Crystal record: HfTa2VO8 (C222)

HfTa2VO8 was built from HfTi2VO8 (C222; itself made from TiO2 by substitution) by replacing Ti by Ta.

The geometry is from r2SCAN (VASP, 520 eV cutoff) under symmetry constraints. Values from PBEsol (VASP) and the machine-learned potential PET-OMat-S follow a separate relaxation.

Computing times, on virtual CPUs of a shared Intel Xeon server
Method | k-points | One run
r2SCAN (VASP) | 6×6×6 | 7.9 min on 8 CPUs
PBEsol (VASP) | 6×6×6 | 2.3 min on 6 CPUs
SCAN (VASP) | 6×6×6 | 6.8 min on 8 CPUs
HSE06 (VASP) | 4×4×3 | 21 min on 16 CPUs
PET-OMat-S | n/a | under 1 s on 1 CPU
One run is the wall time to compute the 12-atom cell from scratch, at fixed geometry with those k-points, plus any analysis of its bands, orbitals and charges, which differs between methods.

r2SCAN tends to overstate a metal's moments. r2SCAN often misses the gap of magnetic compounds like this one. The density of states is a broadened average over interpolated bands, and can be 20% or more from the value at the Fermi level itself. The spins were started parallel, and another order may lie lower.

Property | r2SCAN | PBEsol | PET-OMat-S
Formation energy (eV/atom) | −3.159 | −2.894 | n/a
Spin moment per atom (μB) | 0.23 | 0.21 | n/a
Volume per atom (Å³) | 13.06 | 12.82 | 13.48
Bulk modulus (GPa) | n/a | n/a | 153
Density of states within 0.4 eV of E_F (states/eV per atom) | 0.31 | 0.36 | n/a

It has no band gap in r2SCAN, and the states at the Fermi level are mainly V d. Local-orbital PBEsol in the program CP2K has no result, as it didn't converge within the allowed steps.

At 0 K, PET-OMat-S finds no imaginary vibration at the zone centre.

{"space_group": "C222 (No. 21)", "abc_angstrom": [5.591, 10.016, 5.596], "angles": [90, 90, 90], "sites": [["O", "8l", 0.2524, 0.0521, 0.253], ["O", "4g", 0, 0.2191, 0], ["O", "4h", 0, 0.2843, 0.5], ["Ta", "4k", 0.25, 0.25, 0.2425], ["V", "2a", 0, 0, 0], ["Hf", "2c", 0, 0.5, 0.5]]}